Relaxed structures: HfZrN2

In HfZrN2, one N atom in 12 (site 1 of 6) was replaced by B, C or O. All runs used one cell of 24 atoms, in which the atoms and the lattice relaxed.

HfZrN2 (Pm), relaxed in PBEsol:
{"group": "Pm", "cell": {"a": 5.545, "b": 3.199, "c": 7.849, "beta": 90.05}, "sites": [["Hf", "1a", 0.9993, 0, 0.9989], ["Hf", "1b", 0.1667, 0.5, 0.3338], ["Hf", "1b", 0.5009, 0.5, 0.0005], ["N", "1a", 0.0048, 0, 0.4957], ["N", "1a", 0.3292, 0, 0.1648], ["N", "1a", 0.6664, 0, 0.8395], ["N", "1b", 0.167, 0.5, 0.8392], ["N", "1b", 0.4951, 0.5, 0.4978], ["N", "1b", 0.8376, 0.5, 0.163], ["Zr", "1a", 0.3342, 0, 0.6672], ["Zr", "1a", 0.6666, 0, 0.334], ["Zr", "1b", 0.8324, 0.5, 0.6656]]}

B substituting for N (site 1 of 6) in HfZrN2 (Pm), 1 in 12, relaxed in r2SCAN:
24
Lattice="0 -6.4796 0 5.6147 -3.2398 0.0011 0.0016 3.2398 7.9287" pbc="T T T"
Hf 0.004 -3.24 0.008
Hf 5.607 -3.24 0.003
N 4.692 -8.083 1.292
N 1.868 -6.48 1.308
N 4.692 -4.876 1.292
N 1.85 -3.24 1.277
Zr 3.729 -3.24 2.628
Zr 3.743 -6.48 2.66
Zr 0.947 -4.846 2.654
Zr 0.947 -1.634 2.654
N 5.6 -6.48 3.989
N 2.834 -4.849 3.968
N 5.588 -3.24 3.953
N 2.834 -1.63 3.968
Hf 4.675 -4.866 5.284
Zr 1.876 -3.24 5.272
Hf 4.675 -1.614 5.284
Zr 1.878 0 5.277
N 3.771 -3.24 6.628
N 0.917 -1.617 6.644
B 3.752 0 6.615
N 0.917 1.617 6.644
Hf 2.809 -1.614 7.927
Hf 2.809 1.614 7.927

B substituting for N (site 1 of 6) in HfZrN2 (Pm), 1 in 12, relaxed in PBEsol:
24
Lattice="0 -6.4377 0 5.577 -3.2188 0.0008 0.0012 3.2188 7.8758" pbc="T T T"
Hf 2.786 -4.831 0.005
Hf 0.002 -3.219 0.004
Hf 2.786 -1.606 0.005
Hf 0.003 0 0.007
N 4.657 -8.034 1.287
N 1.856 -6.438 1.307
N 4.657 -4.841 1.287
N 1.842 -3.219 1.276
Zr 3.72 -6.438 2.64
Zr 0.936 -4.818 2.633
Zr 3.708 -3.219 2.611
Zr 0.936 -1.62 2.633
N 2.808 -4.819 3.941
N 5.555 -3.219 3.925
N 2.808 -1.619 3.941
N 5.567 -6.438 3.96
Hf 4.648 -4.825 5.244
Zr 1.864 -3.219 5.244
Hf 4.648 -1.612 5.244
Zr 1.855 0 5.239
N 3.74 -3.219 6.579
N 0.914 -1.608 6.593
B 3.725 0 6.569
N 0.914 1.608 6.593

C substituting for N (site 1 of 6) in HfZrN2 (Pm), 1 in 12, relaxed in r2SCAN:
24
Lattice="0 -6.4544 0 5.5953 -3.2272 -0.0005 -0.0007 3.2272 7.9125" pbc="T T T"
Hf 0.006 -3.227 0.014
N 4.667 -8.061 1.275
N 1.864 -6.454 1.278
N 4.667 -4.848 1.275
N 1.857 -3.227 1.263
Zr 3.726 -6.454 2.645
Zr 0.943 -4.831 2.648
Zr 3.718 -3.227 2.627
Zr 0.943 -1.623 2.648
N 5.568 -6.454 3.99
N 2.829 -4.836 3.97
N 5.564 -3.227 3.975
N 2.829 -1.618 3.97
Hf 4.652 -4.857 5.279
Zr 1.864 -3.227 5.259
Hf 4.652 -1.598 5.279
Zr 1.878 0 5.271
N 3.757 -3.227 6.612
N 0.908 -1.612 6.629
C 3.746 0 6.605
N 0.908 1.612 6.629
Hf 2.8 -1.598 7.903
Hf 5.581 0 7.91
Hf 2.8 1.598 7.903

C substituting for N (site 1 of 6) in HfZrN2 (Pm), 1 in 12, relaxed in PBEsol:
24
Lattice="0 -6.4145 0 5.5587 -3.2072 -0.0001 -0.0001 3.2072 7.8583" pbc="T T T"
Hf 0.004 -3.207 0.01
Hf 5.549 -3.207 0
N 4.636 -8.012 1.274
N 1.853 -6.414 1.281
N 4.636 -4.817 1.274
N 1.847 -3.207 1.266
Zr 3.704 -6.414 2.626
Zr 0.933 -4.804 2.626
Zr 3.699 -3.207 2.61
Zr 0.933 -1.61 2.626
N 2.803 -4.807 3.939
N 5.535 -3.207 3.942
N 2.803 -1.608 3.939
N 5.539 -6.414 3.957
Hf 4.625 -4.822 5.242
Zr 1.853 -3.207 5.23
Hf 4.625 -1.593 5.242
Zr 1.862 0 5.235
N 3.728 -3.207 6.563
N 0.907 -1.602 6.578
C 3.719 0 6.558
N 0.907 1.602 6.578
Hf 2.782 -1.593 7.852
Hf 2.782 1.593 7.852

O substituting for N (site 1 of 6) in HfZrN2 (Pm), 1 in 12, relaxed in r2SCAN:
24
Lattice="0 -6.4444 0 5.5875 -3.2222 -0.006 -0.0085 3.2222 7.8961" pbc="T T T"
Hf 2.758 -8.003 0.014
Hf 0.065 -6.444 0.04
Hf 2.758 -4.885 0.014
Hf 0.004 -3.222 0.007
N 4.646 -8.071 1.237
N 4.646 -4.818 1.237
N 1.878 -3.222 1.232
N 1.858 -6.444 1.28
Zr 3.717 -6.444 2.61
Zr 0.939 -4.826 2.647
Zr 3.705 -3.222 2.628
Zr 0.939 -1.618 2.647
N 5.531 -6.444 4.004
N 2.834 -4.849 3.983
N 5.55 -3.222 3.955
N 2.834 -1.595 3.983
Hf 4.681 -4.779 5.223
Hf 4.681 -1.665 5.223
Zr 1.806 0 5.239
Zr 1.858 -3.222 5.26
N 3.748 -3.222 6.594
N 0.884 -1.617 6.614
O 3.76 0 6.602
N 0.884 1.617 6.614

O substituting for N (site 1 of 6) in HfZrN2 (Pm), 1 in 12, relaxed in PBEsol:
24
Lattice="0 -6.4032 0 5.55 -3.2016 -0.0058 -0.0082 3.2016 7.844" pbc="T T T"
Hf 2.744 -7.959 0.013
Hf 0.056 -6.403 0.035
Hf 2.744 -4.847 0.013
Hf 0.003 -3.202 0.004
N 4.617 -8.015 1.243
N 4.617 -4.791 1.243
N 1.861 -3.202 1.244
N 1.848 -6.403 1.276
Zr 3.695 -6.403 2.598
Zr 0.928 -4.798 2.625
Zr 3.687 -3.202 2.61
Zr 0.928 -1.605 2.625
N 2.804 -4.814 3.947
N 5.522 -3.202 3.93
N 2.804 -1.59 3.947
N 5.507 -6.403 3.964
Hf 4.645 -4.755 5.193
Zr 1.846 -3.202 5.228
Hf 4.645 -1.648 5.193
Zr 1.801 0 5.209
N 3.716 -3.202 6.548
N 0.887 -1.606 6.564
O 3.728 0 6.554
N 0.887 1.606 6.564
